Relaxed structures: CaLa2HfO6

In CaLa2HfO6, every Hf atom was replaced by Ti or Zr. Each began in the structure of CaLa2HfO6, and the atoms and the lattice relaxed within its symmetry.

CaLa2TiO6 (R3), held on the lattice of CaLa2HfO6, relaxed in PBEsol:
{"group": "R3", "cell": {"a": 5.881, "c": 14.629}, "sites": [["Ca", "3a", 0, 0, 0.9994], ["La", "3a", 0, 0, 0.2304], ["La", "3a", 0, 0, 0.7257], ["O", "9b", 0.0329, 0.7496, 0.5972], ["O", "9b", 0.0813, 0.3508, 0.1064], ["Ti", "3a", 0, 0, 0.5032]]}

CaLa2TiO6 (R3), held on the lattice of CaLa2HfO6, relaxed in r2SCAN:
{"group": "R3", "cell": {"a": 5.916, "c": 14.689}, "sites": [["Ca", "3a", 0, 0, 0.0002], ["La", "3a", 0, 0, 0.2327], ["La", "3a", 0, 0, 0.7269], ["O", "9b", 0.0354, 0.751, 0.5965], ["O", "9b", 0.0836, 0.3529, 0.1057], ["Ti", "3a", 0, 0, 0.5031]]}
